Relaxed structures: LaPtAs

In LaPtAs, one As atom in 12 was replaced by Zn, Ge or Pb. All runs used one cell of 36 atoms, in which the atoms and the lattice relaxed.

LaPtAs (P63/mmc), relaxed in HISS:
{"group": "P6_3/mmc", "cell": {"a": 4.361, "c": 16.189}, "sites": [["As", "4f", "1/3", "2/3", 0.6213], ["La", "2a", 0, 0, 0], ["La", "2b", 0, 0, 0.25], ["Pt", "4f", "1/3", "2/3", 0.1287]]}

Zn substituting for As in LaPtAs (P63/mmc), 1 in 12, relaxed in r2SCAN:
{"group": "P31m", "cell": {"a": 7.607, "c": 16.184}, "sites": [["As", "1a", 0, 0, 0.87], ["As", "2b", "1/3", "2/3", 0.6243], ["As", "2b", "1/3", "2/3", 0.8804], ["As", "3c", 0, 0.6667, 0.1211], ["As", "3c", 0, 0.6672, 0.3789], ["La", "3c", 0, 0.333, 0.9993], ["La", "3c", 0, 0.334, 0.2507], ["La", "3c", 0, 0.3362, 0.5014], ["La", "3c", 0, 0.3401, 0.7485], ["Pt", "1a", 0, 0, 0.129], ["Pt", "1a", 0, 0, 0.3766], ["Pt", "2b", "1/3", "2/3", 0.1291], ["Pt", "2b", "1/3", "2/3", 0.3713], ["Pt", "3c", 0, 0.6672, 0.8708], ["Pt", "3c", 0, 0.672, 0.6252], ["Zn", "1a", 0, 0, 0.6263]]}

Zn substituting for As in LaPtAs (P63/mmc), 1 in 12, relaxed in PBEsol:
{"group": "P31m", "cell": {"a": 7.545, "c": 15.916}, "sites": [["As", "1a", 0, 0, 0.8705], ["As", "2b", "1/3", "2/3", 0.6243], ["As", "2b", "1/3", "2/3", 0.8815], ["As", "3c", 0, 0.6665, 0.1207], ["As", "3c", 0, 0.667, 0.3797], ["La", "3c", 0, 0.3324, 0.9994], ["La", "3c", 0, 0.3333, 0.2507], ["La", "3c", 0, 0.3364, 0.5011], ["La", "3c", 0, 0.3404, 0.7487], ["Pt", "1a", 0, 0, 0.1295], ["Pt", "1a", 0, 0, 0.3755], ["Pt", "2b", "1/3", "2/3", 0.1296], ["Pt", "2b", "1/3", "2/3", 0.3703], ["Pt", "3c", 0, 0.667, 0.8702], ["Pt", "3c", 0, 0.6703, 0.6253], ["Zn", "1a", 0, 0, 0.6264]]}

Zn substituting for As in LaPtAs (P63/mmc), 1 in 12, relaxed in r2SCAN+rVV10:
{"group": "P31m", "cell": {"a": 7.583, "c": 16.069}, "sites": [["As", "1a", 0, 0, 0.8705], ["As", "2b", "1/3", "2/3", 0.6241], ["As", "2b", "1/3", "2/3", 0.8807], ["As", "3c", 0, 0.6667, 0.1211], ["As", "3c", 0, 0.6672, 0.3789], ["La", "3c", 0, 0.3327, 0.9993], ["La", "3c", 0, 0.3338, 0.2507], ["La", "3c", 0, 0.3361, 0.5014], ["La", "3c", 0, 0.3399, 0.7485], ["Pt", "1a", 0, 0, 0.1291], ["Pt", "1a", 0, 0, 0.3766], ["Pt", "2b", "1/3", "2/3", 0.1292], ["Pt", "2b", "1/3", "2/3", 0.3713], ["Pt", "3c", 0, 0.6671, 0.8705], ["Pt", "3c", 0, 0.6718, 0.6254], ["Zn", "1a", 0, 0, 0.6263]]}

Zn substituting for As in LaPtAs (P63/mmc), 1 in 12, relaxed in HSE06:
{"group": "P31m", "cell": {"a": 7.601, "c": 16.053}, "sites": [["As", "1a", 0, 0, 0.868], ["As", "2b", "1/3", "2/3", 0.6238], ["As", "2b", "1/3", "2/3", 0.8811], ["As", "3c", 0, 0.6669, 0.1212], ["As", "3c", 0, 0.6674, 0.3795], ["La", "3c", 0, 0.3335, 0.9993], ["La", "3c", 0, 0.3344, 0.2506], ["La", "3c", 0, 0.3365, 0.5016], ["La", "3c", 0, 0.3413, 0.7483], ["Pt", "1a", 0, 0, 0.1286], ["Pt", "1a", 0, 0, 0.376], ["Pt", "2b", "1/3", "2/3", 0.1289], ["Pt", "2b", "1/3", "2/3", 0.3712], ["Pt", "3c", 0, 0.6676, 0.8709], ["Pt", "3c", 0, 0.6689, 0.6251], ["Zn", "1a", 0, 0, 0.6277]]}

Zn substituting for As in LaPtAs (P63/mmc), 1 in 12, relaxed in HISS:
{"group": "P31m", "cell": {"a": 7.589, "c": 16.052}, "sites": [["As", "1a", 0, 0, 0.1323], ["As", "2b", "1/3", "2/3", 0.1193], ["As", "2b", "1/3", "2/3", 0.3763], ["As", "3c", 0, 0.3326, 0.6209], ["As", "3c", 0, 0.3331, 0.8785], ["La", "3c", 0, 0.6588, 0.2517], ["La", "3c", 0, 0.6638, 0.4984], ["La", "3c", 0, 0.6656, 0.7494], ["La", "3c", 0, 0.6664, 0.0008], ["Pt", "1a", 0, 0, 0.6237], ["Pt", "1a", 0, 0, 0.8717], ["Pt", "2b", "1/3", "2/3", 0.6282], ["Pt", "2b", "1/3", "2/3", 0.8715], ["Pt", "3c", 0, 0.3319, 0.3748], ["Pt", "3c", 0, 0.3323, 0.1287], ["Zn", "1a", 0, 0, 0.3721]]}

Ge substituting for As in LaPtAs (P63/mmc), 1 in 12, relaxed in r2SCAN:
{"group": "P31m", "cell": {"a": 7.579, "c": 16.326}, "sites": [["As", "1a", 0, 0, 0.1215], ["As", "2b", "1/3", "2/3", 0.1209], ["As", "2b", "1/3", "2/3", 0.378], ["As", "3c", 0, 0.3336, 0.8787], ["As", "3c", 0, 0.3337, 0.6224], ["Ge", "1a", 0, 0, 0.3817], ["La", "3c", 0, 0.6659, 0.4993], ["La", "3c", 0, 0.667, 0.2512], ["La", "3c", 0, 0.6673, 0.0002], ["La", "3c", 0, 0.668, 0.7494], ["Pt", "1a", 0, 0, 0.6275], ["Pt", "1a", 0, 0, 0.8716], ["Pt", "2b", "1/3", "2/3", 0.6285], ["Pt", "2b", "1/3", "2/3", 0.8717], ["Pt", "3c", 0, 0.3294, 0.371], ["Pt", "3c", 0, 0.3336, 0.1277]]}

Ge substituting for As in LaPtAs (P63/mmc), 1 in 12, relaxed in PBEsol:
{"group": "P31m", "cell": {"a": 7.524, "c": 16.03}, "sites": [["As", "1a", 0, 0, 0.121], ["As", "2b", "1/3", "2/3", 0.1201], ["As", "2b", "1/3", "2/3", 0.3781], ["As", "3c", 0, 0.3336, 0.6223], ["As", "3c", 0, 0.3337, 0.8794], ["Ge", "1a", 0, 0, 0.3828], ["La", "3c", 0, 0.6645, 0.4994], ["La", "3c", 0, 0.6668, 0.2512], ["La", "3c", 0, 0.6674, 0.0002], ["La", "3c", 0, 0.6685, 0.7493], ["Pt", "1a", 0, 0, 0.6258], ["Pt", "1a", 0, 0, 0.8711], ["Pt", "2b", "1/3", "2/3", 0.6284], ["Pt", "2b", "1/3", "2/3", 0.871], ["Pt", "3c", 0, 0.33, 0.3708], ["Pt", "3c", 0, 0.3337, 0.1287]]}

Ge substituting for As in LaPtAs (P63/mmc), 1 in 12, relaxed in r2SCAN+rVV10:
{"group": "P31m", "cell": {"a": 7.558, "c": 16.209}, "sites": [["As", "1a", 0, 0, 0.8787], ["As", "2b", "1/3", "2/3", 0.6219], ["As", "2b", "1/3", "2/3", 0.8793], ["As", "3c", 0, 0.6663, 0.3776], ["As", "3c", 0, 0.6664, 0.1212], ["Ge", "1a", 0, 0, 0.6179], ["La", "3c", 0, 0.3318, 0.2506], ["La", "3c", 0, 0.3327, 0.9998], ["La", "3c", 0, 0.333, 0.7488], ["La", "3c", 0, 0.3345, 0.5007], ["Pt", "1a", 0, 0, 0.1284], ["Pt", "1a", 0, 0, 0.373], ["Pt", "2b", "1/3", "2/3", 0.1285], ["Pt", "2b", "1/3", "2/3", 0.3715], ["Pt", "3c", 0, 0.6664, 0.872], ["Pt", "3c", 0, 0.6705, 0.6291]]}

Ge substituting for As in LaPtAs (P63/mmc), 1 in 12, relaxed in HSE06:
{"group": "P31m", "cell": {"a": 7.566, "c": 16.229}, "sites": [["As", "1a", 0, 0, 0.8791], ["As", "2b", "1/3", "2/3", 0.6219], ["As", "2b", "1/3", "2/3", 0.8793], ["As", "3c", 0, 0.6662, 0.377], ["As", "3c", 0, 0.6664, 0.1211], ["Ge", "1a", 0, 0, 0.6178], ["La", "3c", 0, 0.3315, 0.2507], ["La", "3c", 0, 0.3328, 0.7487], ["La", "3c", 0, 0.3329, 0.9999], ["La", "3c", 0, 0.3344, 0.5007], ["Pt", "1a", 0, 0, 0.128], ["Pt", "1a", 0, 0, 0.374], ["Pt", "2b", "1/3", "2/3", 0.1283], ["Pt", "2b", "1/3", "2/3", 0.3721], ["Pt", "3c", 0, 0.6665, 0.8722], ["Pt", "3c", 0, 0.6694, 0.629]]}

Ge substituting for As in LaPtAs (P63/mmc), 1 in 12, relaxed in HISS:
{"group": "P31m", "cell": {"a": 7.553, "c": 16.227}, "sites": [["As", "1a", 0, 0, 0.1209], ["As", "2b", "1/3", "2/3", 0.1208], ["As", "2b", "1/3", "2/3", 0.378], ["As", "3c", 0, 0.3336, 0.8787], ["As", "3c", 0, 0.3339, 0.6232], ["Ge", "1a", 0, 0, 0.3819], ["La", "3c", 0, 0.6659, 0.4992], ["La", "3c", 0, 0.667, 0.0002], ["La", "3c", 0, 0.6673, 0.2512], ["La", "3c", 0, 0.6685, 0.7493], ["Pt", "1a", 0, 0, 0.626], ["Pt", "1a", 0, 0, 0.8723], ["Pt", "2b", "1/3", "2/3", 0.6277], ["Pt", "2b", "1/3", "2/3", 0.8719], ["Pt", "3c", 0, 0.3309, 0.3712], ["Pt", "3c", 0, 0.3335, 0.1276]]}

Pb substituting for As in LaPtAs (P63/mmc), 1 in 12, relaxed in r2SCAN:
{"group": "P31m", "cell": {"a": 7.628, "c": 16.341}, "sites": [["As", "1a", 0, 0, 0.8787], ["As", "2b", "1/3", "2/3", 0.6207], ["As", "2b", "1/3", "2/3", 0.8807], ["As", "3c", 0, 0.666, 0.121], ["As", "3c", 0, 0.6678, 0.3755], ["La", "3c", 0, 0.3302, 0.2498], ["La", "3c", 0, 0.3324, 0.0005], ["La", "3c", 0, 0.3386, 0.7517], ["La", "3c", 0, 0.3446, 0.497], ["Pb", "1a", 0, 0, 0.616], ["Pt", "1a", 0, 0, 0.1283], ["Pt", "1a", 0, 0, 0.3748], ["Pt", "2b", "1/3", "2/3", 0.1288], ["Pt", "2b", "1/3", "2/3", 0.3698], ["Pt", "3c", 0, 0.6468, 0.6312], ["Pt", "3c", 0, 0.6669, 0.874]]}

Pb substituting for As in LaPtAs (P63/mmc), 1 in 12, relaxed in PBEsol:
{"group": "P31m", "cell": {"a": 7.573, "c": 16.006}, "sites": [["As", "1a", 0, 0, 0.8773], ["As", "2b", "1/3", "2/3", 0.6241], ["As", "2b", "1/3", "2/3", 0.8814], ["As", "3c", 0, 0.666, 0.1187], ["As", "3c", 0, 0.6718, 0.3685], ["La", "3c", 0, 0.3279, 0.2501], ["La", "3c", 0, 0.3327, 0.0001], ["La", "3c", 0, 0.3346, 0.7512], ["La", "3c", 0, 0.3571, 0.4969], ["Pb", "1a", 0, 0, 0.6032], ["Pt", "1a", 0, 0, 0.1296], ["Pt", "1a", 0, 0, 0.3981], ["Pt", "2b", "1/3", "2/3", 0.1299], ["Pt", "2b", "1/3", "2/3", 0.375], ["Pt", "3c", 0, 0.6503, 0.6327], ["Pt", "3c", 0, 0.6664, 0.872]]}

Pb substituting for As in LaPtAs (P63/mmc), 1 in 12, relaxed in r2SCAN+rVV10:
{"group": "P31m", "cell": {"a": 7.606, "c": 16.218}, "sites": [["As", "1a", 0, 0, 0.1214], ["As", "2b", "1/3", "2/3", 0.1191], ["As", "2b", "1/3", "2/3", 0.3791], ["As", "3c", 0, 0.3321, 0.6246], ["As", "3c", 0, 0.334, 0.8792], ["La", "3c", 0, 0.6551, 0.503], ["La", "3c", 0, 0.6619, 0.2483], ["La", "3c", 0, 0.6676, 0.9995], ["La", "3c", 0, 0.6699, 0.7502], ["Pb", "1a", 0, 0, 0.3847], ["Pt", "1a", 0, 0, 0.6243], ["Pt", "1a", 0, 0, 0.8715], ["Pt", "2b", "1/3", "2/3", 0.6302], ["Pt", "2b", "1/3", "2/3", 0.871], ["Pt", "3c", 0, 0.3331, 0.1263], ["Pt", "3c", 0, 0.3527, 0.3687]]}

Pb substituting for As in LaPtAs (P63/mmc), 1 in 12, relaxed in HSE06:
{"group": "P31m", "cell": {"a": 7.613, "c": 16.248}, "sites": [["As", "1a", 0, 0, 0.8788], ["As", "2b", "1/3", "2/3", 0.6209], ["As", "2b", "1/3", "2/3", 0.8807], ["As", "3c", 0, 0.666, 0.1207], ["As", "3c", 0, 0.6677, 0.3748], ["La", "3c", 0, 0.3297, 0.25], ["La", "3c", 0, 0.3325, 0.0006], ["La", "3c", 0, 0.3381, 0.7515], ["La", "3c", 0, 0.3452, 0.4972], ["Pb", "1a", 0, 0, 0.615], ["Pt", "1a", 0, 0, 0.1282], ["Pt", "1a", 0, 0, 0.3769], ["Pt", "2b", "1/3", "2/3", 0.1287], ["Pt", "2b", "1/3", "2/3", 0.3704], ["Pt", "3c", 0, 0.6472, 0.6311], ["Pt", "3c", 0, 0.6669, 0.874]]}

Pb substituting for As in LaPtAs (P63/mmc), 1 in 12, relaxed in HISS:
{"group": "P31m", "cell": {"a": 7.599, "c": 16.253}, "sites": [["As", "1a", 0, 0, 0.879], ["As", "2b", "1/3", "2/3", 0.6209], ["As", "2b", "1/3", "2/3", 0.8804], ["As", "3c", 0, 0.6661, 0.121], ["As", "3c", 0, 0.6674, 0.3751], ["La", "3c", 0, 0.33, 0.2499], ["La", "3c", 0, 0.3326, 0.0006], ["La", "3c", 0, 0.3381, 0.7516], ["La", "3c", 0, 0.344, 0.4973], ["Pb", "1a", 0, 0, 0.6163], ["Pt", "1a", 0, 0, 0.1278], ["Pt", "1a", 0, 0, 0.3756], ["Pt", "2b", "1/3", "2/3", 0.1283], ["Pt", "2b", "1/3", "2/3", 0.3702], ["Pt", "3c", 0, 0.647, 0.6306], ["Pt", "3c", 0, 0.667, 0.8744]]}
